Relaxed structures: Hf3MoC3N

In Hf3MoC3N, a fraction x of the Mo atoms was replaced by Ti. Every composition used one cell of 16 atoms with 2 of these sites, and the atoms and the lattice relaxed.

Hf3MoC3N (Amm2), relaxed in MS-PBEl (VASP):
{"group": "Amm2", "cell": {"a": 3.188, "b": 6.393, "c": 9.138}, "sites": [["C", "2a", 0, 0, 0.2512], ["C", "4e", 0.5, 0.2426, 0.4994], ["Hf", "2a", 0, 0, 0.0065], ["Hf", "4e", 0.5, 0.2472, 0.7515], ["Mo", "2a", 0, 0, 0.4878], ["N", "2a", 0, 0, 0.7529]]}

Hf6TiMoC6N2 (Imm2), relaxed in PBEsol (VASP):
{"group": "Imm2", "cell": {"a": 6.359, "b": 6.363, "c": 9.057}, "sites": [["C", "2a", 0, 0, 0.7464], ["C", "2b", 0, 0.5, 0.7462], ["C", "8e", 0.2413, 0.2504, 0.5006], ["Hf", "2a", 0, 0, 0.9981], ["Hf", "2b", 0, 0.5, 0.9946], ["Hf", "8e", 0.2477, 0.2515, 0.2495], ["Mo", "2b", 0, 0.5, 0.5113], ["N", "2a", 0, 0, 0.2513], ["N", "2b", 0, 0.5, 0.2479], ["Ti", "2a", 0, 0, 0.504]]}

Hf6TiMoC6N2 (Imm2), relaxed in MS-PBEl (VASP):
{"group": "Imm2", "cell": {"a": 6.395, "b": 6.399, "c": 9.12}, "sites": [["C", "2a", 0, 0, 0.7469], ["C", "2b", 0, 0.5, 0.7473], ["C", "8e", 0.2421, 0.2502, 0.5006], ["Hf", "2a", 0, 0, 0.9977], ["Hf", "2b", 0, 0.5, 0.9937], ["Hf", "8e", 0.2481, 0.2515, 0.2492], ["Mo", "2b", 0, 0.5, 0.5127], ["N", "2a", 0, 0, 0.2513], ["N", "2b", 0, 0.5, 0.247], ["Ti", "2a", 0, 0, 0.5044]]}

Hf3TiC3N (Amm2), relaxed in MS-PBEl (VASP):
{"group": "Amm2", "cell": {"a": 3.207, "b": 6.406, "c": 9.111}, "sites": [["C", "2a", 0, 0, 0.7467], ["C", "4e", 0.5, 0.2425, 0.5002], ["Hf", "2a", 0, 0, 0.9979], ["Hf", "4e", 0.5, 0.2497, 0.2498], ["N", "2a", 0, 0, 0.2512], ["Ti", "2a", 0, 0, 0.5041]]}
